Relaxed structures: La3Pt2In3

One point defect at a time was put into La3Pt2In3: La vacancy; Pt-on-La antisite. The perfect cell has 24 atoms. Its lattice was held, and the atoms relaxed.

La3Pt2In3 (P-62m), relaxed in PBEsol:
{"group": "P-62m", "cell": {"a": 7.774, "c": 3.895}, "sites": [["In", "3f", 0, 0.2297, 0], ["La", "3g", 0, 0.582, 0.5], ["Pt", "2c", "1/3", "2/3", 0]]}

A neutral La vacancy in La3Pt2In3 (P-62m), 24-atom cell, relaxed in PBEsol:
23
Lattice="-7.7737 0 3.8949 3.8868 -6.7322 3.8949 3.8868 6.7322 3.8949" pbc="T T T"
In 1.028 -1.482 1.733
In 1.028 1.482 1.733
In -2.102 0 2.188
La 3.268 0 3.826
La 2.26 -3.887 3.918
La -1.639 -2.912 3.86
La -1.639 2.912 3.86
La 2.26 3.887 3.918
In -2.218 0 5.347
In 0.843 -1.489 5.721
In 0.843 1.489 5.721
Pt 0.016 -4.382 5.833
Pt 3.894 -2.178 5.831
Pt 3.894 2.178 5.831
Pt 0.016 4.382 5.833
Pt -3.801 -2.353 5.876
Pt -3.801 2.353 5.876
In 5.991 0 6.022
In -2.838 -5.236 6.195
In -2.838 5.236 6.195
La -1.542 -2.704 7.82
La 3.146 0 7.838
La -1.542 2.704 7.82

A neutral La vacancy in La3Pt2In3 (P-62m), 24-atom cell, relaxed in r2SCAN:
23
Lattice="-7.8932 0 3.9259 3.9466 -6.8357 3.9259 3.9466 6.8357 3.9259" pbc="T T T"
In 1.044 -1.48 1.723
In 1.044 1.48 1.723
In -2.148 0 2.217
La 2.3 -3.931 3.947
La -1.66 -2.957 3.896
La 3.305 0 3.854
La -1.66 2.957 3.896
La 2.3 3.931 3.947
In -2.24 0 5.402
In 0.848 -1.505 5.786
In 0.848 1.505 5.786
Pt 0.035 -4.449 5.869
Pt -3.847 -2.367 5.926
Pt 3.952 -2.197 5.884
Pt 3.952 2.197 5.884
Pt -3.847 2.367 5.926
Pt 0.035 4.449 5.869
In 6.089 0 6.063
In -2.899 -5.329 6.237
In -2.899 5.329 6.237
La -1.578 -2.768 7.879
La 3.194 0 7.91
La -1.578 2.768 7.879

A neutral Pt-on-La antisite in La3Pt2In3 (P-62m), 24-atom cell, relaxed in PBEsol:
24
Lattice="-7.7737 0 3.8949 3.8868 -6.7322 3.8949 3.8868 6.7322 3.8949" pbc="T T T"
In 1.074 -1.488 1.593
In 1.074 1.488 1.593
In -1.895 0 2.119
Pt -4.773 0 3.69
La 3.248 0 3.779
La 2.24 -3.837 3.923
La -1.533 -2.94 3.896
La -1.533 2.94 3.896
La 2.24 3.837 3.923
In -2.202 0 5.261
Pt -3.86 -2.24 5.716
Pt -3.86 2.24 5.716
Pt 3.873 -2.114 5.847
In 0.889 -1.506 5.81
In 0.889 1.506 5.81
Pt 3.873 2.114 5.847
Pt 0.025 -4.47 6.048
Pt 0.025 4.47 6.048
In 5.982 0 6.138
In -2.904 -5.172 6.208
In -2.904 5.172 6.208
La -1.571 -2.62 7.822
La -1.571 2.62 7.822
La 3.174 0 7.974
